Relaxed structures: V5Al

In V5Al, every Al atom was replaced by Si, In or Sn. Each began in the structure of V5Al, and the atoms and the lattice relaxed within its symmetry.

V5Al (Cmmm), relaxed in r2SCAN+SOC:
{"group": "Cmmm", "cell": {"a": 4.323, "b": 12.366, "c": 3.047}, "sites": [["Al", "2c", 0, 0.5, 0.5], ["V", "2a", 0, 0, 0], ["V", "4i", 0, 0.3203, 0], ["V", "4j", 0, 0.162, 0.5]]}

V5Si (Cmmm), relaxed in r2SCAN+SOC:
{"group": "Cmmm", "cell": {"a": 4.078, "b": 12.284, "c": 3.118}, "sites": [["Si", "2c", 0, 0.5, 0.5], ["V", "2a", 0, 0, 0], ["V", "4i", 0, 0.3299, 0], ["V", "4j", 0, 0.1595, 0.5]]}

V5Sn (Cmmm), relaxed in r2SCAN+SOC:
{"group": "Cmmm", "cell": {"a": 4.346, "b": 12.476, "c": 3.196}, "sites": [["Sn", "2c", 0, 0.5, 0.5], ["V", "2a", 0, 0, 0], ["V", "4i", 0, 0.3173, 0], ["V", "4j", 0, 0.1626, 0.5]]}

V5In (Cmmm), held on the lattice of V5Al, relaxed in r2SCAN:
{"group": "Cmmm", "cell": {"a": 4.32, "b": 12.37, "c": 3.048}, "sites": [["In", "2c", 0, 0.5, 0.5], ["V", "2a", 0, 0, 0], ["V", "4i", 0, 0.3153, 0], ["V", "4j", 0, 0.163, 0.5]]}

V5In (Cmmm), held on the lattice of V5Al, relaxed in PBEsol:
{"group": "Cmmm", "cell": {"a": 4.292, "b": 12.278, "c": 3.027}, "sites": [["In", "2c", 0, 0.5, 0.5], ["V", "2a", 0, 0, 0], ["V", "4i", 0, 0.3153, 0], ["V", "4j", 0, 0.163, 0.5]]}

V5In (Cmmm), held on the lattice of V5Al, relaxed in r2SCAN+SOC:
{"group": "Cmmm", "cell": {"a": 4.323, "b": 12.366, "c": 3.047}, "sites": [["In", "2c", 0, 0.5, 0.5], ["V", "2a", 0, 0, 0], ["V", "4i", 0, 0.3152, 0], ["V", "4j", 0, 0.163, 0.5]]}
